NdMn4Al8 (I4/mmm)

The starting structure is Materials Project mp-1104134.

VASP relaxed the atoms and the lattice in PBE, with PBE PAW potentials (Al, Mn_pv, Nd_3), a 520 eV cutoff, Gaussian smearing of 0.1 eV and 5×3×3 k-points along the computed cell's own vectors. The spins are collinear and spin–orbit coupling is left out, so no moment has an orbital part. An atom's moment is the part within a sphere round it, so the atoms' moments needn't add up to the cell's. In a test, such moments on V to Ni lay typically 0.2 to 0.4 μB from measured ordered moments. In a test, a search of spin orders like the one below ended with antiparallel spins for three in four known antiferromagnets, and with parallel ones for seven in eight ferromagnets.

Computing times, on virtual CPUs of a shared Intel Xeon server
Method | k-points | Work | Runs | Total CPU time
PBE (VASP) | 5×3×3 | 1 cell of 26 atoms, relaxed | 10 | 4.2 h
A total includes any relaxation, mostly from another method's geometry, and further runs for band edges, spin states, other properties or references, whose cells and meshes can differ.

The 4f electrons of Nd are frozen in the core, as in Nd³⁺, so no computed moment includes theirs. By Hund's rules the free ion has 3.27 μB, from spin and orbit together, and a crystal's field can lower that. The PBE formation energy is against the pure elements, each relaxed by the same method, and has no fitted corrections. In a test on known compounds, such values lay typically 0.05 eV per atom from measured enthalpies, and over 0.18 in one case of ten. It doesn't show whether the crystal is stable against other compounds.

The crystal is tetragonal (I4/mmm). Its 26-atom cell in extended XYZ format, in Å:
26
Lattice="0 0 -5.0668 8.9214 0 0 0 -8.9214 0" pbc="T T T"
Al 0 -5.869 0
Al 0 -3.053 0
Al 5.869 0 0
Al 3.053 0 0
Al 4.461 -6.442 0
Al 0 -6.94 -2.533
Al 1.981 0 -2.533
Al 2.479 -4.461 0
Al 4.461 -1.408 -2.533
Al 4.461 -7.513 -2.533
Al 1.408 -4.461 -2.533
Al 7.513 -4.461 -2.533
Al 0 -1.981 -2.533
Al 4.461 -2.479 0
Al 6.442 -4.461 0
Al 6.94 0 -2.533
Mn 2.23 -6.691 -1.267
Mn 2.23 -6.691 -3.8
Mn 2.23 -2.23 -3.8
Mn 6.691 -6.691 -3.8
Mn 6.691 -2.23 -3.8
Mn 6.691 -2.23 -1.267
Mn 6.691 -6.691 -1.267
Mn 2.23 -2.23 -1.267
Nd 0 0 0
Nd 4.461 -4.461 -2.533

Spin moments in μB, without the 4f electrons of Nd, in the same order of atoms:
PBE: 0.00 0.00 0.00 0.00 0.00 0.00 0.00 0.00 0.00 0.00 0.00 0.00 0.00 0.00 0.00 0.00 1.99 −1.99 1.99 1.99 −1.99 1.99 −1.99 −1.99 0.00 0.00

Property | Method and value
Net spin moment of the 26-atom cell, without the 4f electrons of Nd | PBE gives 0.00 μB
Formation energy | PBE gives −0.326 eV/atom
Volume | PBE gives 15.51 Å³ per atom

In PBE the state given has antiparallel spins that cancel, and no gap or one of under 0.1 eV. Its spins started with sizes of 4 μB on Mn. The cell was doubled to hold this order. The crystal was first relaxed from a start with parallel spins, and two other patterns of signs were then tried at that geometry. The lower lay 11 meV per atom of Mn below the first state, so it was relaxed in its turn and is the one given. The first had parallel spins, with a net moment of 17.60 μB for this cell. An order that wasn't tried may lie lower. The relaxation kept the symmetry of the atoms and their starting spins. Any distortions of under 0.02 Å were then averaged out.